AgCd2TlS4 (I-42m)

The starting structure is a calculated one from the Alexandria database (agm004872483).

How was it computed?
We optimised the atoms and lattice with plane-wave PBEsol in VASP, keeping the symmetry. For comparison we relaxed it with the hybrid HSE06 (VASP) and the machine-learned potential MACE-MPA-0.

Computing times, on virtual CPUs of a shared AMD EPYC server
Method | k-points | One run
PBEsol (VASP) | 6×6×6 | not given
r2SCAN (GPAW) | 6×6×6 | 4 min on 8 CPUs
PBE0 (VASP) | 3×3×3 | not given
HSE06 (VASP) | 3×3×3 | not given
MACE-MPA-0 | n/a | under 1 s on 1 CPU
One run is the wall time to compute the 8-atom cell from scratch, at fixed geometry with those k-points, plus any analysis of its bands, orbitals and charges, which differs between methods. Semilocal runs correct the energies, forces and stresses of HSE06 (VASP) for a coarse k-mesh, and a single run's time leaves them out.

Spin-orbit coupling is left out of the properties listed below, though the crystal holds Tl. The formation energy's elemental references include the S8 molecule. The HSE06 k-mesh is coarse, which can put its gap about 0.05 eV off.

Where are the atoms?
The crystal is tetragonal (I-42m). Its primitive cell in fractional coordinates:
a, b, c = 7.127, 7.127, 7.127 Å; α, β, γ = 131.51°, 131.51°, 71.01°
S 0.1289 0.6216 0
S 0.3784 0.3784 0.5074
S 0.6216 0.1289 0
S 0.8711 0.8711 0.4926
Ag 0.5 0.5 0
Cd 0.25 0.75 0.5
Cd 0.75 0.25 0.5
Tl 0 0 0

What does the calculation predict?
Band gap (eV): PBEsol gives 0.12, HSE06 gives 1.25
Formation energy (eV/atom): PBEsol gives −0.378, HSE06 gives −0.472, MACE-MPA-0 gives −0.388
Volume per atom (Å³): PBEsol gives 24.85, HSE06 gives 25.65, MACE-MPA-0 gives 26.39
Bulk modulus (GPa): PBEsol gives 60, MACE-MPA-0 gives 46
Harmonic-mean electron mass (m_e): HSE06 gives 0.136
Harmonic-mean hole mass (m_e): HSE06 gives 0.36

The PBEsol gap is so narrow that the bands may be crossed or inverted. PBE0 typically makes a semiconductor's gap 0.5 eV too wide. The hybrid PBE0 in the program VASP disagrees on the band gap, giving 1.79 eV.

What is known of its stability?
At 0 K, PBEsol finds no imaginary vibration at the zone centre.